Relaxed structures: GaAl4SbAs4

In GaAl4SbAs4 at 6 GPa, every Ga atom was replaced by B or In. Each began in the structure of GaAl4SbAs4, and the atoms and the lattice relaxed at 6 GPa within its symmetry.

GaAl4SbAs4 (Imm2), at 6 GPa, relaxed in r2SCAN+D4 (our DFT code):
{"group": "Imm2", "cell": {"a": 3.976, "b": 19.868, "c": 5.605}, "sites": [["Al", "4d", 0, 0.1995, 0.0078], ["Al", "4d", 0, 0.3925, 0.0077], ["As", "4d", 0, 0.1032, 0.7488], ["As", "4d", 0, 0.2963, 0.7501], ["Ga", "2a", 0, 0, 0.9706], ["Sb", "2b", 0, 0.5, 0.7507]]}

GaAl4SbAs4 (Imm2), at 6 GPa, relaxed in optB88-vdW (CP2K):
{"group": "Imm2", "cell": {"a": 4.014, "b": 20.076, "c": 5.656}, "sites": [["Al", "4d", 0, 0.1998, 0.0082], ["Al", "4d", 0, 0.3925, 0.0073], ["As", "4d", 0, 0.1041, 0.7479], ["As", "4d", 0, 0.2964, 0.7502], ["Ga", "2a", 0, 0, 0.9698], ["Sb", "2b", 0, 0.5, 0.7531]]}

BAl4SbAs4 (Imm2), at 6 GPa, relaxed in r2SCAN (our DFT code):
{"group": "Imm2", "cell": {"a": 3.854, "b": 19.307, "c": 5.528}, "sites": [["Al", "4d", 0, 0.1936, 0.9898], ["Al", "4d", 0, 0.3991, 0.9943], ["As", "4d", 0, 0.09, 0.2365], ["As", "4d", 0, 0.2961, 0.2354], ["B", "2a", 0, 0, 0.0328], ["Sb", "2b", 0, 0.5, 0.3053]]}

BAl4SbAs4 (Imm2), at 6 GPa, relaxed in PBEsol (our DFT code):
{"group": "Imm2", "cell": {"a": 3.839, "b": 19.262, "c": 5.513}, "sites": [["Al", "4d", 0, 0.1926, 0.0108], ["Al", "4d", 0, 0.3991, 0.0048], ["As", "4d", 0, 0.0892, 0.7635], ["As", "4d", 0, 0.2955, 0.7658], ["B", "2a", 0, 0, 0.9677], ["Sb", "2b", 0, 0.5, 0.6926]]}

InAl4SbAs4 (Imm2), at 6 GPa, relaxed in r2SCAN (our DFT code):
{"group": "Imm2", "cell": {"a": 4.024, "b": 20.306, "c": 5.679}, "sites": [["Al", "4d", 0, 0.2027, 0.0063], ["Al", "4d", 0, 0.3897, 0.007], ["As", "4d", 0, 0.1103, 0.7422], ["As", "4d", 0, 0.2968, 0.7448], ["In", "2a", 0, 0, 0.9663], ["Sb", "2b", 0, 0.5, 0.7829]]}

InAl4SbAs4 (Imm2), at 6 GPa, relaxed in PBEsol (our DFT code):
{"group": "Imm2", "cell": {"a": 4.018, "b": 20.239, "c": 5.659}, "sites": [["Al", "4d", 0, 0.2026, 0.0069], ["Al", "4d", 0, 0.3897, 0.0069], ["As", "4d", 0, 0.1101, 0.7423], ["As", "4d", 0, 0.2966, 0.7444], ["In", "2a", 0, 0, 0.9663], ["Sb", "2b", 0, 0.5, 0.7827]]}

InAl4SbAs4 (Imm2), at 6 GPa, relaxed in r2SCAN+D4 (our DFT code):
{"group": "Imm2", "cell": {"a": 4.013, "b": 20.251, "c": 5.662}, "sites": [["Al", "4d", 0, 0.2027, 0.0065], ["Al", "4d", 0, 0.3897, 0.007], ["As", "4d", 0, 0.1103, 0.7423], ["As", "4d", 0, 0.2967, 0.7447], ["In", "2a", 0, 0, 0.9659], ["Sb", "2b", 0, 0.5, 0.7831]]}

InAl4SbAs4 (Imm2), at 6 GPa, relaxed in optB88-vdW (CP2K):
{"group": "Imm2", "cell": {"a": 4.048, "b": 20.449, "c": 5.715}, "sites": [["Al", "4d", 0, 0.2029, 0.9934], ["Al", "4d", 0, 0.3897, 0.9933], ["As", "4d", 0, 0.1111, 0.2585], ["As", "4d", 0, 0.2968, 0.2554], ["In", "2a", 0, 0, 0.0343], ["Sb", "2b", 0, 0.5, 0.2147]]}
